Relaxed structures: In3SbSe2

One point defect at a time was put into In3SbSe2: Sb vacancy; Se-on-Sb antisite; In-on-Sb antisite. The perfect cell has 30 atoms. Its lattice was held, and the atoms relaxed.

In3SbSe2 (I4/mmm), relaxed in r2SCAN+SOC:
{"group": "I4/mmm", "cell": {"a": 4.221, "c": 17.618}, "sites": [["In", "2a", 0, 0, 0], ["In", "4e", 0, 0, 0.3305], ["Sb", "2b", 0, 0, 0.5], ["Se", "4e", 0, 0, 0.1723]]}

A neutral Sb vacancy in In3SbSe2 (I4/mmm), 30-atom cell, relaxed in r2SCAN:
{"group": "I4/m", "cell": {"a": 9.435, "c": 17.628}, "sites": [["In", "2b", 0, 0, 0.5], ["In", "4e", 0, 0, 0.1434], ["In", "8h", 0.0996, 0.6862, 0], ["In", "16i", 0.1015, 0.7038, 0.3291], ["Sb", "8h", 0.1159, 0.7005, 0.5], ["Se", "4e", 0, 0, 0.3208], ["Se", "16i", 0.104, 0.6885, 0.1717]]}

A neutral Sb vacancy in In3SbSe2 (I4/mmm), 30-atom cell, relaxed in PBEsol:
{"group": "I4/m", "cell": {"a": 9.339, "c": 17.514}, "sites": [["In", "2b", 0, 0, 0.5], ["In", "4e", 0, 0, 0.1385], ["In", "8h", 0.098, 0.6957, 0], ["In", "16i", 0.1009, 0.7039, 0.3292], ["Sb", "8h", 0.1115, 0.7004, 0.5], ["Se", "4e", 0, 0, 0.3224], ["Se", "16i", 0.1025, 0.691, 0.171]]}

A neutral Sb vacancy in In3SbSe2 (I4/mmm), 30-atom cell, relaxed in r2SCAN+SOC:
{"group": "I4/m", "cell": {"a": 9.439, "c": 17.618}, "sites": [["In", "2b", 0, 0, 0.5], ["In", "4e", 0, 0, 0.1436], ["In", "8h", 0.0996, 0.6863, 0], ["In", "16i", 0.1014, 0.7038, 0.329], ["Sb", "8h", 0.1158, 0.7005, 0.5], ["Se", "4e", 0, 0, 0.3207], ["Se", "16i", 0.1041, 0.6884, 0.1717]]}

A neutral Se-on-Sb antisite in In3SbSe2 (I4/mmm), 30-atom cell, relaxed in r2SCAN:
{"group": "I4/m", "cell": {"a": 9.435, "c": 17.628}, "sites": [["In", "2b", 0, 0, 0.5], ["In", "4e", 0, 0, 0.1672], ["In", "8h", 0.0981, 0.7027, 0], ["In", "16i", 0.0998, 0.701, 0.3305], ["Sb", "8h", 0.1063, 0.6993, 0.5], ["Se", "2a", 0, 0, 0], ["Se", "4e", 0, 0, 0.3294], ["Se", "16i", 0.0988, 0.7005, 0.1717]]}

A neutral Se-on-Sb antisite in In3SbSe2 (I4/mmm), 30-atom cell, relaxed in PBEsol:
{"group": "I4/m", "cell": {"a": 9.339, "c": 17.514}, "sites": [["In", "2b", 0, 0, 0.5], ["In", "4e", 0, 0, 0.1674], ["In", "8h", 0.0983, 0.7042, 0], ["In", "16i", 0.0997, 0.7009, 0.3304], ["Sb", "8h", 0.1048, 0.699, 0.5], ["Se", "2a", 0, 0, 0], ["Se", "4e", 0, 0, 0.3303], ["Se", "16i", 0.099, 0.7003, 0.1706]]}

A neutral Se-on-Sb antisite in In3SbSe2 (I4/mmm), 30-atom cell, relaxed in r2SCAN+SOC:
{"group": "I4/m", "cell": {"a": 9.439, "c": 17.618}, "sites": [["In", "2b", 0, 0, 0.5], ["In", "4e", 0, 0, 0.1672], ["In", "8h", 0.098, 0.7027, 0], ["In", "16i", 0.0998, 0.701, 0.3305], ["Sb", "8h", 0.1063, 0.6995, 0.5], ["Se", "2a", 0, 0, 0], ["Se", "4e", 0, 0, 0.3294], ["Se", "16i", 0.0989, 0.7006, 0.1717]]}

A neutral In-on-Sb antisite in In3SbSe2 (I4/mmm), 30-atom cell, relaxed in r2SCAN:
{"group": "I4/m", "cell": {"a": 9.435, "c": 17.628}, "sites": [["In", "2a", 0, 0, 0], ["In", "2b", 0, 0, 0.5], ["In", "4e", 0, 0, 0.1673], ["In", "8h", 0.1009, 0.7014, 0], ["In", "16i", 0.1005, 0.6995, 0.3306], ["Sb", "8h", 0.0953, 0.7001, 0.5], ["Se", "4e", 0, 0, 0.3261], ["Se", "16i", 0.1031, 0.6963, 0.1731]]}

A neutral In-on-Sb antisite in In3SbSe2 (I4/mmm), 30-atom cell, relaxed in PBEsol:
{"group": "I4/m", "cell": {"a": 9.339, "c": 17.514}, "sites": [["In", "2a", 0, 0, 0], ["In", "2b", 0, 0, 0.5], ["In", "4e", 0, 0, 0.1676], ["In", "8h", 0.1011, 0.7015, 0], ["In", "16i", 0.1004, 0.6995, 0.3303], ["Sb", "8h", 0.0966, 0.6998, 0.5], ["Se", "4e", 0, 0, 0.3273], ["Se", "16i", 0.1026, 0.6971, 0.1718]]}

A neutral In-on-Sb antisite in In3SbSe2 (I4/mmm), 30-atom cell, relaxed in r2SCAN+SOC:
{"group": "I4/m", "cell": {"a": 9.439, "c": 17.618}, "sites": [["In", "2a", 0, 0, 0], ["In", "2b", 0, 0, 0.5], ["In", "4e", 0, 0, 0.1673], ["In", "8h", 0.1009, 0.7016, 0], ["In", "16i", 0.1005, 0.6995, 0.3306], ["Sb", "8h", 0.0951, 0.7001, 0.5], ["Se", "4e", 0, 0, 0.3261], ["Se", "16i", 0.103, 0.6964, 0.1731]]}
